Computed properties of In3Ga3AsP2Sb3 (Pm)

This crystal was derived from InGaAsSb (Pm; itself made from GaSb by substitution) by replacing 66.7% of the As by P in an ordered pattern.

Method
PBEsol: plane-wave DFT (VASP), gave the structure
mBJ: DFT with a model potential (VASP), at the PBEsol geometry
SevenNet-0: machine-learned potential, relaxed for itself

Computing times, on virtual CPUs of a shared server
Method | k-points | One run
PBEsol (VASP) | 4×6×3 | 2.5 min on 4 CPUs
mBJ (VASP) | 4×6×3 | 4.7 min on 4 CPUs
HSE06 (VASP) | 2×3×2 | 5.6 min on 8 CPUs
SevenNet-0 | n/a | under 1 s on 1 CPU
One run is the wall time to compute the 12-atom cell from scratch, at fixed geometry with those k-points, plus any analysis of its bands, orbitals and charges, which differs between methods.

The formation energy's elemental references include orthorhombic P.

Structure
The crystal is monoclinic (Pm). Its primitive cell in POSCAR format:
In3Ga3AsP2Sb3
1.0
0.0034 -7.3903 0
0 0 4.2592
-10.4362 0.0023 0
Ga P As In Sb
3 2 1 3 3
Direct
0.9864 0 0.0072
0.3544 0 0.3171
0.8134 0.5 0.3434
0.5077 0.5 0.2571
0.8221 0.5 0.5722
0.6814 0 0.9201
0.1422 0.5 0.6552
0.517 0.5 0.0111
0.6841 0 0.6675
0.1567 0.5 0.9235
0.3389 0 0.5669
0.9957 0 0.2587

Stability
At 0 K, SevenNet-0 finds no imaginary vibration in a supercell of 24 atoms. Its PBEsol energy of mixing from InGaAsSb and InGaPSb in the Pm structure is +4 meV/atom.

Properties
Property | Method and value
Band gap (eV) | PBEsol gives 0.00, mBJ gives 0.45
Formation energy (eV/atom) | PBEsol gives −0.140, SevenNet-0 gives −0.176
Volume per atom (Å³) | PBEsol gives 27.37, SevenNet-0 gives 28.63
Bulk modulus (GPa) | SevenNet-0 gives 44
Harmonic-mean electron mass (m_e) | mBJ gives 0.081
Harmonic-mean hole mass (m_e) | mBJ gives 0.14

It has no band gap in PBEsol.